Orthorhombic InGa3P2Sb2 from first principles

InGa3P2Sb2 was modelled from InGa3P2As2 (Amm2; itself made from GaAs by substitution) by replacing As by Sb.

r2SCAN: meta-GGA DFT (our DFT code), gave the structure
HSE06: hybrid DFT (our DFT code), relaxed for itself
PBEsol: plane-wave DFT (our DFT code), relaxed for itself

Computing times, on virtual CPUs of a shared AMD EPYC server
Method | k-points | One run
r2SCAN (our DFT code) | 9×6×6 | 2.2 min on 1 CPU
PBEsol (our DFT code) | 9×6×6 | 69 s on 1 CPU
TPSS (VASP) | 9×6×6 | not given
TASK (VASP) | 9×6×6 | not given
sX-LDA (VASP) | 5×3×3 | not given
HSE06 (our DFT code) | 9×6×6 | 64 s on 8 CPUs
One run is the wall time to compute the 8-atom cell from scratch, at fixed geometry with those k-points, plus any analysis of its bands, orbitals and charges, which differs between methods.

Spin-orbit coupling is left out of the properties listed below, though the crystal holds Sb. The formation energy's elemental references include orthorhombic P.

The crystal is orthorhombic, Amm2 (No. 38), with a = 4.182 Å, b = 8.310 Å, c = 11.871 Å. Its sites are P 2b (1/2, 0, 0.3646), 2b (1/2, 0, 0.8764); Ga 2a (0, 0, 0.9885), 4e (1/2, 0.251, 0.2622); Sb 4d (0, 0.243, 0.1302); In 2a (0, 0, 0.4857).

Band gap (eV): r2SCAN gives 0.00, HSE06 gives 0.34, PBEsol gives 0.00
Formation energy (eV/atom): r2SCAN gives −0.266, HSE06 gives −0.264, PBEsol gives −0.149
Volume per atom (Å³): r2SCAN gives 25.78, HSE06 gives 25.83, PBEsol gives 25.48
Bulk modulus (GPa): HSE06 gives 63, PBEsol gives 60

It has no band gap in r2SCAN. Local-orbital optB88-vdW in the program CP2K has no result, as it failed a test of convergence.

At 0 K, r2SCAN finds no imaginary vibration at the zone centre.